Crystal record: Cu3AgSO (R3m)

This crystal was built from Ag2O (Pn-3m) by replacing 50% of the O by S in an ordered pattern, then replacing 75% of the Ag by Cu in an ordered pattern.

Method
Structure relaxed by PBE in our DFT code. Also run on that structure: the hybrid HSE06 (VASP). Relaxed separately: PBE+U (VASP; U = 5.2 eV on Cu d) and the machine-learned potential MACE-MPA-0.

Computing times, on virtual CPUs of a shared Intel Xeon (Granite Rapids) server
Method | k-points | One run
PBE (our DFT code) | 5×5×5 | 37 s on 1 CPU
PBE+U (VASP) | 5×5×5 | not given
r2SCAN (our DFT code) | 5×5×5 | 35 s on 1 CPU
HSE06 (VASP) | 3×3×3 | not given
MACE-MPA-0 | n/a | under 1 s on 1 CPU
One run is the wall time to compute the 6-atom cell from scratch, at fixed geometry with those k-points, plus any analysis of its bands, orbitals and charges, which differs between methods.

The cell's proportions changed by 41% as it relaxed. The formation energy's elemental references include the S8 molecule. In PBE, the conduction edge lies off the points of symmetry and was only roughly located, which at times puts the electron mass 10% or more off.

Properties
Property | Method and value
Band gap (eV) | PBE gives 1.07, HSE06 gives 2.19, PBE+U gives 0.90
Formation energy (eV/atom) | PBE gives −0.237, MACE-MPA-0 gives −0.255
Volume per atom (Å³) | PBE gives 17.18, PBE+U gives 17.44, MACE-MPA-0 gives 17.66
Bulk modulus (GPa) | PBE gives 52, MACE-MPA-0 gives 45
Harmonic-mean electron mass (m_e) | PBE gives 0.672, PBE+U gives 0.531
Harmonic-mean hole mass (m_e) | PBE gives 0.67, PBE+U gives 0.50
Shear modulus (GPa) | PBE gives 8, MACE-MPA-0 gives 4
Debye temperature from elasticity (K) | PBE gives 161, MACE-MPA-0 gives 105

In PBE the gap is nearly direct; the conduction edge is mainly Cu d and Ag s.

Stability
At 0 K, PBE finds no imaginary vibration at the zone centre.

Structure
The crystal is trigonal, R3m (No. 160, hexagonal axes), with a = 5.919 Å, c = 10.194 Å. Its sites are O 3a (0, 0, 0.0169); S 3a (0, 0, 0.4808); Cu 9b (0.5116, 0.0232, 0.2548); Ag 3a (0, 0, 0.2379).